Relaxed structures: HfSi

The outermost plane of Hf on both faces of a (100) film of HfSi was replaced by Ti, Zr or Pt. The film has 12 atoms in its cell. They relaxed, at the in-plane lattice that an earlier step gave it.

A (100) film of HfSi, about 10 Å thick, relaxed in PBEsol (Quantum ESPRESSO):
12
Lattice="3.7577 0 0 0 5.2013 0 0 0 22.2429" pbc="T T F"
Hf 0.939 0.577 6.803
Si 0.939 3.231 7.223
Si 2.818 1.91 7.982
Hf 2.818 4.557 8.908
Hf 0.939 1.945 9.905
Si 0.939 4.483 10.831
Si 2.818 0.719 11.412
Hf 2.818 3.257 12.338
Hf 0.939 0.645 13.335
Si 0.939 3.291 14.261
Si 2.818 1.971 15.02
Hf 2.818 4.624 15.44

A (100) film of HfSi, about 10 Å thick, with Ti for the outermost Hf, relaxed in PBEsol (Quantum ESPRESSO):
12
Lattice="3.7577 0 0 0 5.2013 0 0 0 21.6097" pbc="T T F"
Ti 0.939 0.595 6.661
Si 0.939 3.249 6.913
Si 2.818 1.897 7.636
Hf 2.818 4.554 8.595
Hf 0.939 1.945 9.583
Si 0.939 4.485 10.519
Si 2.818 0.717 11.091
Hf 2.818 3.256 12.026
Hf 0.939 0.647 13.015
Si 0.939 3.304 13.974
Si 2.818 1.952 14.696
Ti 2.818 4.606 14.949

A (100) film of HfSi, about 10 Å thick, with Zr for the outermost Hf, relaxed in PBEsol (Quantum ESPRESSO):
12
Lattice="3.7577 0 0 0 5.2013 0 0 0 21.6097" pbc="T T F"
Zr 0.939 0.599 6.407
Si 0.939 3.251 6.937
Si 2.818 1.904 7.657
Hf 2.818 4.562 8.594
Hf 0.939 1.942 9.588
Si 0.939 4.479 10.513
Si 2.818 0.722 11.096
Hf 2.818 3.259 12.021
Hf 0.939 0.639 13.015
Si 0.939 3.297 13.953
Si 2.818 1.95 14.672
Zr 2.818 4.603 15.203

A (100) film of HfSi, about 10 Å thick, with Pt for the outermost Hf, relaxed in PBEsol (Quantum ESPRESSO):
12
Lattice="3.7577 0 0 0 5.2013 0 0 0 21.6097" pbc="T T F"
Si 0.939 3.377 6.869
Pt 0.939 0.615 6.959
Si 2.818 1.994 7.514
Hf 2.818 4.522 8.601
Hf 0.939 1.965 9.582
Si 0.939 4.461 10.553
Si 2.818 0.74 11.057
Hf 2.818 3.236 12.027
Hf 0.939 0.679 13.009
Si 0.939 3.207 14.096
Si 2.818 1.825 14.741
Pt 2.818 4.586 14.651
